Tetragonal TiTaW2 from first principles

The starting structure is that of W (Im-3m), with 1/4 of the W replaced by Ta and 1/4 of the W replaced by Ti in one ordered arrangement.

How was it computed?
Structure relaxed by PBEsol in the program VASP. Relaxed separately: the machine-learned potential SevenNet-0.

Computing times, on virtual CPUs of a shared server
Method | k-points | One run
PBEsol (VASP) | 9×9×13 | 67 s on 1 CPU
MS2 (VASP) | 9×9×13 | 1.8 min on 1 CPU
SevenNet-0 | n/a | under 1 s on 1 CPU
One run is the wall time to compute the 4-atom cell from scratch, at fixed geometry with those k-points, plus any analysis of its bands, orbitals and charges, which differs between methods.

The plasma energy is the unscreened one, from the bands' slopes on the Fermi surface, which was sampled on a fine grid of its own, and not on the k-mesh. It is not the plasmon's energy, which is shifted by transitions between bands. Among metals that have been measured, Drude fits to optical data mostly come within 10% of such values for simple and noble metals. They are up to about 40% lower for transition metals and their compounds, and lower still for strongly correlated ones. The mean over directions is a root mean square. Spin-orbit coupling can matter with Ta and W: in tests on metals with 5d elements, it lowered the plasma energy by 5% typically and 17% at most. The product ρλ of resistivity and mean free path follows from the Fermi surface alone, which was sampled on a fine grid of its own, and not on the k-mesh. It assumes one mean free path λ for all electrons, and gives neither ρ nor λ by itself. The smaller it is, the less resistivity a thin film's or wire's surfaces add. As a guide to real films it is rough: among metals that have been measured, fits to resistivity against thickness match it for some, and are larger for most, at times tenfold. The mean over directions is a harmonic one. Spin-orbit coupling can matter with Ta and W: in tests on W and Pt, it raised ρλ by 10 to 25%.

Where are the atoms?
data_TiTaW2
_symmetry_space_group_name_H-M 'P4/mmm'
_symmetry_Int_Tables_number 123
_cell_length_a 4.499
_cell_length_b 4.499
_cell_length_c 3.176
_cell_angle_alpha 90
_cell_angle_beta 90
_cell_angle_gamma 90
loop_
_atom_site_label
_atom_site_fract_x
_atom_site_fract_y
_atom_site_fract_z
Ti1 0 0 0
Ta1 0.5 0.5 0
W1 0 0.5 0.5

What is known of its stability?
At 0 K, PBEsol finds no imaginary vibration at the zone centre.

What does the calculation predict?
Property | Method and value
Formation energy (eV/atom) | PBEsol gives −0.013, SevenNet-0 gives −0.208
Volume per atom (Å³) | PBEsol gives 16.07, SevenNet-0 gives 16.51
Drude plasma energy (mean over directions), in eV | PBEsol gives 8.03
Resistivity times mean free path, ρλ (mean over directions), in 10⁻¹⁶ Ω m² | PBEsol gives 4.70

It has no band gap in PBEsol, and the states at the Fermi level are mainly W d and Ti d.